Relaxed structures: InSb

In InSb, one Sb atom in 24 was replaced by Cl or Br. All runs used one cell of 48 atoms, in which the atoms and the lattice relaxed.

InSb (P63mc), relaxed in PBEsol (our DFT code):
{"group": "P6_3mc", "cell": {"a": 4.596, "c": 7.576}, "sites": [["In", "2b", "1/3", "2/3", 0.9999], ["Sb", "2b", "1/3", "2/3", 0.6264]]}

InSb (P63mc), relaxed in N12 (VASP):
{"group": "P6_3mc", "cell": {"a": 4.607, "c": 7.594}, "sites": [["In", "2b", "1/3", "2/3", 0], ["Sb", "2b", "1/3", "2/3", 0.6263]]}

InSb (P63mc), relaxed in HSE06 (VASP) (doubtful: the k-mesh, or the interpolation on it, may be too coarse):
{"group": "P6_3mc", "cell": {"a": 4.597, "c": 7.501}, "sites": [["In", "2b", "1/3", "2/3", 0.4984], ["Sb", "2b", "1/3", "2/3", 0.8753]]}

Cl substituting for Sb in InSb (P63mc), 1 in 24, relaxed in PBEsol (our DFT code):
{"group": "R3", "cell": {"a": 15.964, "c": 22.667}, "sites": [["Cl", "3a", 0, 0, 0.2955], ["In", "3a", 0, 0, 0.1663], ["In", "3a", 0, 0, 0.4997], ["In", "3a", 0, 0, 0.8335], ["In", "9b", 0.0005, 0.666, 0.3336], ["In", "9b", 0.0007, 0.5, 0.4993], ["In", "9b", 0.1634, 0.4961, 0.0004], ["In", "9b", 0.1661, 0.8326, 0.1657], ["In", "9b", 0.1662, 0.4995, 0.6666], ["In", "9b", 0.1667, 0.4994, 0.333], ["In", "9b", 0.1669, 0.3337, 0.4996], ["Sb", "3a", 0, 0, 0.6245], ["Sb", "3a", 0, 0, 0.9587], ["Sb", "9b", 0.0001, 0.6673, 0.7916], ["Sb", "9b", 0.0001, 0.1667, 0.4582], ["Sb", "9b", 0.0004, 0.4998, 0.2912], ["Sb", "9b", 0.0005, 0.5018, 0.6241], ["Sb", "9b", 0.0005, 0.5012, 0.9573], ["Sb", "9b", 0.1661, 0.4995, 0.7919], ["Sb", "9b", 0.1666, 0.0003, 0.7912]]}

Cl substituting for Sb in InSb (P63mc), 1 in 24, relaxed in HSE06 (VASP) (doubtful: the k-mesh, or the interpolation on it, may be too coarse):
{"group": "R3", "cell": {"a": 16.063, "c": 22.761}, "sites": [["Cl", "3a", 0, 0, 0.9599], ["In", "3a", 0, 0, 0.1665], ["In", "3a", 0, 0, 0.5001], ["In", "3a", 0, 0, 0.8298], ["In", "9b", 0, 0.1672, 0.6665], ["In", "9b", 0.0003, 0.6659, 0.0002], ["In", "9b", 0.001, 0.5005, 0.166], ["In", "9b", 0.163, 0.4958, 0.6672], ["In", "9b", 0.1661, 0.8323, 0.8328], ["In", "9b", 0.1668, 0.8332, 0.1664], ["In", "9b", 0.1669, 0.4996, 0.9997], ["Sb", "3a", 0, 0, 0.2912], ["Sb", "3a", 0, 0, 0.6254], ["Sb", "9b", 0.0001, 0.1682, 0.7921], ["Sb", "9b", 0.0001, 0.1665, 0.1252], ["Sb", "9b", 0.0001, 0.5016, 0.2908], ["Sb", "9b", 0.0004, 0.5012, 0.6242], ["Sb", "9b", 0.0004, 0.6667, 0.1251], ["Sb", "9b", 0.0005, 0.4999, 0.958], ["Sb", "9b", 0.1667, 0.0004, 0.4582]]}

Br substituting for Sb in InSb (P63mc), 1 in 24, relaxed in PBEsol (our DFT code):
{"group": "R3", "cell": {"a": 16.014, "c": 22.662}, "sites": [["Br", "3a", 0, 0, 0.96], ["In", "3a", 0, 0, 0.1655], ["In", "3a", 0, 0, 0.5005], ["In", "3a", 0, 0, 0.8265], ["In", "9b", 0.0006, 0.6657, 0.0006], ["In", "9b", 0.0017, 0.5008, 0.1655], ["In", "9b", 0.1571, 0.4895, 0.6681], ["In", "9b", 0.166, 0.832, 0.8323], ["In", "9b", 0.1664, 0.4991, 0.3334], ["In", "9b", 0.1664, 0.0003, 0.3331], ["In", "9b", 0.1669, 0.3341, 0.1664], ["Sb", "3a", 0, 0, 0.2908], ["Sb", "3a", 0, 0, 0.6261], ["Sb", "9b", 0.0004, 0.1673, 0.1254], ["Sb", "9b", 0.0006, 0.4999, 0.9581], ["Sb", "9b", 0.0008, 0.6669, 0.1254], ["Sb", "9b", 0.0022, 0.5034, 0.2906], ["Sb", "9b", 0.1642, 0.4974, 0.4588], ["Sb", "9b", 0.1658, 0.8315, 0.9574], ["Sb", "9b", 0.1663, 0.0006, 0.4582]]}

Br substituting for Sb in InSb (P63mc), 1 in 24, relaxed in N12 (VASP):
{"group": "R3", "cell": {"a": 16.063, "c": 22.74}, "sites": [["Br", "3a", 0, 0, 0.9638], ["In", "3a", 0, 0, 0.1656], ["In", "3a", 0, 0, 0.5004], ["In", "3a", 0, 0, 0.8262], ["In", "9b", 0.0002, 0.5011, 0.4989], ["In", "9b", 0.0004, 0.6657, 0.0006], ["In", "9b", 0.0011, 0.5003, 0.1648], ["In", "9b", 0.1542, 0.4864, 0.6695], ["In", "9b", 0.1659, 0.4989, 0.3327], ["In", "9b", 0.1665, 0.0002, 0.333], ["In", "9b", 0.1672, 0.8328, 0.1663], ["Sb", "3a", 0, 0, 0.291], ["Sb", "3a", 0, 0, 0.626], ["Sb", "9b", 0.0001, 0.1691, 0.7913], ["Sb", "9b", 0.0001, 0.1674, 0.1262], ["Sb", "9b", 0.0006, 0.6669, 0.1254], ["Sb", "9b", 0.0008, 0.5002, 0.958], ["Sb", "9b", 0.002, 0.5036, 0.2899], ["Sb", "9b", 0.1656, 0.8314, 0.9574], ["Sb", "9b", 0.1662, 0.0005, 0.4581]]}

Br substituting for Sb in InSb (P63mc), 1 in 24, relaxed in HSE06 (VASP) (doubtful: the k-mesh, or the interpolation on it, may be too coarse):
{"group": "R3", "cell": {"a": 16.106, "c": 22.775}, "sites": [["Br", "3a", 0, 0, 0.2902], ["In", "3a", 0, 0, 0.1576], ["In", "3a", 0, 0, 0.4987], ["In", "3a", 0, 0, 0.8334], ["In", "9b", 0.0003, 0.6659, 0.334], ["In", "9b", 0.0015, 0.501, 0.4992], ["In", "9b", 0.1577, 0.4904, 0.0014], ["In", "9b", 0.1659, 0.8321, 0.1663], ["In", "9b", 0.1659, 0, 0.6664], ["In", "9b", 0.1666, 0.4994, 0.6664], ["In", "9b", 0.1669, 0.334, 0.5], ["Sb", "3a", 0, 0, 0.6238], ["Sb", "3a", 0, 0, 0.9589], ["Sb", "9b", 0.0002, 0.1673, 0.459], ["Sb", "9b", 0.0006, 0.667, 0.4589], ["Sb", "9b", 0.0006, 0.5002, 0.2916], ["Sb", "9b", 0.0017, 0.5027, 0.6241], ["Sb", "9b", 0.1641, 0.4974, 0.792], ["Sb", "9b", 0.166, 0.8316, 0.2912], ["Sb", "9b", 0.1665, 0.0004, 0.7917]]}

Br substituting for Sb in InSb (P63mc), 1 in 24, relaxed in LDA (CP2K):
{"group": "R3", "cell": {"a": 15.84, "c": 22.525}, "sites": [["Br", "3a", 0, 0, 0.9637], ["In", "3a", 0, 0, 0.1657], ["In", "3a", 0, 0, 0.5004], ["In", "3a", 0, 0, 0.8305], ["In", "9b", 0.0002, 0.6658, 0.0004], ["In", "9b", 0.0005, 0.5008, 0.4993], ["In", "9b", 0.0007, 0.4998, 0.1652], ["In", "9b", 0.1574, 0.4898, 0.6689], ["In", "9b", 0.1661, 0.4992, 0.333], ["In", "9b", 0.1666, 0.0004, 0.3329], ["In", "9b", 0.1671, 0.8328, 0.1666], ["Sb", "3a", 0, 0, 0.2907], ["Sb", "3a", 0, 0, 0.6255], ["Sb", "9b", 0, 0.1678, 0.7912], ["Sb", "9b", 0.0001, 0.1675, 0.1257], ["Sb", "9b", 0.0004, 0.6667, 0.125], ["Sb", "9b", 0.0006, 0.5, 0.9578], ["Sb", "9b", 0.0015, 0.5027, 0.29], ["Sb", "9b", 0.1656, 0.8318, 0.9573], ["Sb", "9b", 0.1663, 0.0004, 0.4577]]}
